Relaxed structures: Ti4CuAgAl6

In Ti4CuAgAl6, every Ti atom was replaced by Ni, Nb, Ta or W. Each began in the structure of Ti4CuAgAl6, and the atoms and the lattice relaxed within its symmetry.

Ti4CuAgAl6 (C2/m), relaxed in r2SCAN+rVV10 (our DFT code):
{"group": "C2/m", "cell": {"a": 7.808, "b": 7.776, "c": 6.414, "beta": 107.72}, "sites": [["Ag", "2b", 0, 0.5, 0], ["Al", "4e", 0.25, 0.25, 0], ["Al", "8j", 0.084, 0.2498, 0.3363], ["Cu", "2a", 0, 0, 0], ["Ti", "4i", 0.1636, 0, 0.6733], ["Ti", "4i", 0.1731, 0.5, 0.6726]]}

Ti4CuAgAl6 (C2/m), relaxed in LDA (SIESTA):
{"group": "C2/m", "cell": {"a": 7.733, "b": 7.611, "c": 6.365, "beta": 107.68}, "sites": [["Ag", "2b", 0, 0.5, 0], ["Al", "4e", 0.25, 0.25, 0], ["Al", "8j", 0.0835, 0.2495, 0.3343], ["Cu", "2a", 0, 0, 0], ["Ti", "4i", 0.1637, 0, 0.6728], ["Ti", "4i", 0.1728, 0.5, 0.6721]]}

Ni4CuAgAl6 (C2/m), relaxed in PBEsol (our DFT code):
{"group": "C2/m", "cell": {"a": 8.299, "b": 5.859, "c": 6.543, "beta": 108.28}, "sites": [["Ag", "2b", 0, 0.5, 0], ["Al", "4e", 0.25, 0.25, 0], ["Al", "8j", 0.088, 0.2423, 0.351], ["Cu", "2a", 0, 0, 0], ["Ni", "4i", 0.1653, 0.5, 0.6666], ["Ni", "4i", 0.1702, 0, 0.6757]]}

Ni4CuAgAl6 (C2/m), relaxed in SOGGA (VASP):
{"group": "C2/m", "cell": {"a": 8.283, "b": 5.85, "c": 6.534, "beta": 108.32}, "sites": [["Ag", "2b", 0, 0.5, 0], ["Al", "4e", 0.25, 0.25, 0], ["Al", "8j", 0.0878, 0.2426, 0.3506], ["Cu", "2a", 0, 0, 0], ["Ni", "4i", 0.1654, 0.5, 0.667], ["Ni", "4i", 0.1703, 0, 0.6754]]}

Ni4CuAgAl6 (C2/m), relaxed in r2SCAN+rVV10 (our DFT code):
{"group": "C2/m", "cell": {"a": 8.286, "b": 5.856, "c": 6.536, "beta": 108.36}, "sites": [["Ag", "2b", 0, 0.5, 0], ["Al", "4e", 0.25, 0.25, 0], ["Al", "8j", 0.0879, 0.2424, 0.3509], ["Cu", "2a", 0, 0, 0], ["Ni", "4i", 0.1656, 0.5, 0.6664], ["Ni", "4i", 0.1697, 0, 0.6748]]}

Nb4CuAgAl6 (C2/m), relaxed in PBEsol (our DFT code):
{"group": "C2/m", "cell": {"a": 7.84, "b": 7.735, "c": 6.536, "beta": 107.4}, "sites": [["Ag", "2b", 0, 0.5, 0], ["Al", "4e", 0.25, 0.25, 0], ["Al", "8j", 0.0845, 0.253, 0.3387], ["Cu", "2a", 0, 0, 0], ["Nb", "4i", 0.1629, 0, 0.6788], ["Nb", "4i", 0.1776, 0.5, 0.6803]]}

Nb4CuAgAl6 (C2/m), relaxed in SOGGA (VASP):
{"group": "C2/m", "cell": {"a": 7.822, "b": 7.725, "c": 6.516, "beta": 107.41}, "sites": [["Ag", "2b", 0, 0.5, 0], ["Al", "4e", 0.25, 0.25, 0], ["Al", "8j", 0.0843, 0.2529, 0.3382], ["Cu", "2a", 0, 0, 0], ["Nb", "4i", 0.1631, 0, 0.6787], ["Nb", "4i", 0.1773, 0.5, 0.68]]}

Nb4CuAgAl6 (C2/m), relaxed in r2SCAN+rVV10 (our DFT code):
{"group": "C2/m", "cell": {"a": 7.86, "b": 7.77, "c": 6.544, "beta": 107.42}, "sites": [["Ag", "2b", 0, 0.5, 0], ["Al", "4e", 0.25, 0.25, 0], ["Al", "8j", 0.0845, 0.2524, 0.3388], ["Cu", "2a", 0, 0, 0], ["Nb", "4i", 0.1634, 0, 0.6795], ["Nb", "4i", 0.1772, 0.5, 0.6806]]}

Ta4CuAgAl6 (C2/m), relaxed in PBEsol (our DFT code):
{"group": "C2/m", "cell": {"a": 7.811, "b": 7.817, "c": 6.468, "beta": 107.53}, "sites": [["Ag", "2b", 0, 0.5, 0], ["Al", "4e", 0.25, 0.25, 0], ["Al", "8j", 0.0843, 0.2527, 0.338], ["Cu", "2a", 0, 0, 0], ["Ta", "4i", 0.1623, 0, 0.6756], ["Ta", "4i", 0.1763, 0.5, 0.6759]]}

Ta4CuAgAl6 (C2/m), relaxed in SOGGA (VASP):
{"group": "C2/m", "cell": {"a": 7.798, "b": 7.809, "c": 6.455, "beta": 107.55}, "sites": [["Ag", "2b", 0, 0.5, 0], ["Al", "4e", 0.25, 0.25, 0], ["Al", "8j", 0.0842, 0.2526, 0.3376], ["Cu", "2a", 0, 0, 0], ["Ta", "4i", 0.1625, 0, 0.6756], ["Ta", "4i", 0.176, 0.5, 0.6757]]}

Ta4CuAgAl6 (C2/m), relaxed in r2SCAN+rVV10 (our DFT code):
{"group": "C2/m", "cell": {"a": 7.822, "b": 7.832, "c": 6.469, "beta": 107.56}, "sites": [["Ag", "2b", 0, 0.5, 0], ["Al", "4e", 0.25, 0.25, 0], ["Al", "8j", 0.0845, 0.2522, 0.3385], ["Cu", "2a", 0, 0, 0], ["Ta", "4i", 0.1628, 0, 0.6764], ["Ta", "4i", 0.1761, 0.5, 0.6765]]}

W4CuAgAl6 (C2/m), relaxed in PBEsol (our DFT code):
{"group": "C2/m", "cell": {"a": 7.928, "b": 7.296, "c": 6.407, "beta": 107.01}, "sites": [["Ag", "2b", 0, 0.5, 0], ["Al", "4e", 0.25, 0.25, 0], ["Al", "8j", 0.0841, 0.2721, 0.3458], ["Cu", "2a", 0, 0, 0], ["W", "4i", 0.1494, 0, 0.6697], ["W", "4i", 0.1987, 0.5, 0.687]]}

W4CuAgAl6 (C2/m), relaxed in SOGGA (VASP):
{"group": "C2/m", "cell": {"a": 7.91, "b": 7.309, "c": 6.376, "beta": 106.89}, "sites": [["Ag", "2b", 0, 0.5, 0], ["Al", "4e", 0.25, 0.25, 0], ["Al", "8j", 0.083, 0.2712, 0.3437], ["Cu", "2a", 0, 0, 0], ["W", "4i", 0.1507, 0, 0.6686], ["W", "4i", 0.1982, 0.5, 0.684]]}

W4CuAgAl6 (C2/m), relaxed in r2SCAN+rVV10 (our DFT code):
{"group": "C2/m", "cell": {"a": 7.956, "b": 7.253, "c": 6.444, "beta": 107.58}, "sites": [["Ag", "2b", 0, 0.5, 0], ["Al", "4e", 0.25, 0.25, 0], ["Al", "8j", 0.0864, 0.2714, 0.3497], ["Cu", "2a", 0, 0, 0], ["W", "4i", 0.1497, 0, 0.6759], ["W", "4i", 0.1971, 0.5, 0.692]]}

W4CuAgAl6 (C2/m), relaxed in HSE06 (our DFT code):
{"group": "C2/m", "cell": {"a": 8.121, "b": 7.027, "c": 6.649, "beta": 108.62}, "sites": [["Ag", "2b", 0, 0.5, 0], ["Al", "4e", 0.25, 0.25, 0], ["Al", "8j", 0.092, 0.2797, 0.3525], ["Cu", "2a", 0, 0, 0], ["W", "4i", 0.1329, 0, 0.6621], ["W", "4i", 0.1961, 0.5, 0.7011]]}

W4CuAgAl6 (C2/m), relaxed in LDA (SIESTA):
{"group": "C2/m", "cell": {"a": 7.878, "b": 7.235, "c": 6.37, "beta": 107.09}, "sites": [["Ag", "2b", 0, 0.5, 0], ["Al", "4e", 0.25, 0.25, 0], ["Al", "8j", 0.0841, 0.2719, 0.3453], ["Cu", "2a", 0, 0, 0], ["W", "4i", 0.1492, 0, 0.6709], ["W", "4i", 0.1986, 0.5, 0.6878]]}

Ni4CuAgAl6 (C2/m), held on the lattice of Ti4CuAgAl6, relaxed in r2SCAN (our DFT code):
{"group": "C2/m", "cell": {"a": 7.825, "b": 7.792, "c": 6.427, "beta": 107.72}, "sites": [["Ag", "2b", 0, 0.5, 0], ["Al", "4e", 0.25, 0.25, 0], ["Al", "8j", 0.0864, 0.2368, 0.3443], ["Cu", "2a", 0, 0, 0], ["Ni", "4i", 0.1601, 0, 0.6657], ["Ni", "4i", 0.1682, 0.5, 0.6528]]}

Ni4CuAgAl6 (C2/m), held on the lattice of Ti4CuAgAl6, relaxed in PBEsol (our DFT code):
{"group": "C2/m", "cell": {"a": 7.798, "b": 7.721, "c": 6.415, "beta": 107.69}, "sites": [["Ag", "2b", 0, 0.5, 0], ["Al", "4e", 0.25, 0.25, 0], ["Al", "8j", 0.0863, 0.2381, 0.3441], ["Cu", "2a", 0, 0, 0], ["Ni", "4i", 0.1609, 0, 0.6657], ["Ni", "4i", 0.1677, 0.5, 0.6541]]}

Ni4CuAgAl6 (C2/m), held on the lattice of Ti4CuAgAl6, relaxed in SOGGA (VASP):
{"group": "C2/m", "cell": {"a": 7.79, "b": 7.707, "c": 6.403, "beta": 107.71}, "sites": [["Ag", "2b", 0, 0.5, 0], ["Al", "4e", 0.25, 0.25, 0], ["Al", "8j", 0.0861, 0.2395, 0.3436], ["Cu", "2a", 0, 0, 0], ["Ni", "4i", 0.1618, 0, 0.6648], ["Ni", "4i", 0.1676, 0.5, 0.6565]]}

Ni4CuAgAl6 (C2/m), held on the lattice of Ti4CuAgAl6, relaxed in r2SCAN+rVV10 (our DFT code):
{"group": "C2/m", "cell": {"a": 7.808, "b": 7.775, "c": 6.414, "beta": 107.72}, "sites": [["Ag", "2b", 0, 0.5, 0], ["Al", "4e", 0.25, 0.25, 0], ["Al", "8j", 0.0863, 0.2373, 0.3441], ["Cu", "2a", 0, 0, 0], ["Ni", "4i", 0.1605, 0, 0.6655], ["Ni", "4i", 0.168, 0.5, 0.6536]]}
